MnNiZnSn (P4mm)

MnNiZnSn was modelled from FeNiZnSn (P4mm; itself made from NiAl by substitution) by replacing Fe by Mn.

The geometry is from PBE (Quantum ESPRESSO, 60 Ry cutoff) under symmetry constraints. Single-point runs followed with rSCAN (VASP).

Computing times, on virtual CPUs of a shared server
Method | k-points | One run
PBE (Quantum ESPRESSO) | 11×11×6 | 1.7 min on 8 CPUs
rSCAN (VASP) | 11×11×6 | not given
One run is the wall time to compute the 4-atom cell from scratch, at fixed geometry with those k-points, plus any analysis of its bands, orbitals and charges, which differs between methods.

The density of states is a broadened average over interpolated bands, and can be 20% or more from the value at the Fermi level itself. The formation energy's elemental references include antiferromagnetic fcc Mn. The Fermi velocity is from interpolated bands, which at times puts it 10 to 20% too low. Bulk MnNiZnSn was computed with parallel spins. At its relaxed geometry under PBE, one antiparallel start ends about 135 meV per magnetic atom higher, and no other order was tried.

data_MnNiZnSn
_symmetry_space_group_name_H-M 'P4mm'
_symmetry_Int_Tables_number 99
_cell_length_a 3.05
_cell_length_b 3.05
_cell_length_c 6.512
_cell_angle_alpha 90
_cell_angle_beta 90
_cell_angle_gamma 90
loop_
_atom_site_label
_atom_site_fract_x
_atom_site_fract_y
_atom_site_fract_z
Mn1 0 0 0.9726
Ni1 0 0 0.5241
Zn1 0.5 0.5 0.7336
Sn1 0.5 0.5 0.2697

In PBE it is unstable against its elements.

Formation energy (eV/atom): PBE gives 0.036
Spin moment per atom (μB): PBE gives 0.85, rSCAN gives 0.92
Volume per atom (Å³): PBE gives 15.14
Density of states at E_F (states/eV per atom): PBE gives 0.57, rSCAN gives 0.46
Mean Fermi velocity (10⁵ m/s): PBE gives 4.1, rSCAN gives 4.6

It has no band gap in PBE, and the states at the Fermi level are mainly Mn d and Ni d. LDA in the program VASP has no result, as it relaxes the parent to another structure. The machine-learned potential SevenNet-l3i5 has no result, as it relaxes the parent to another structure.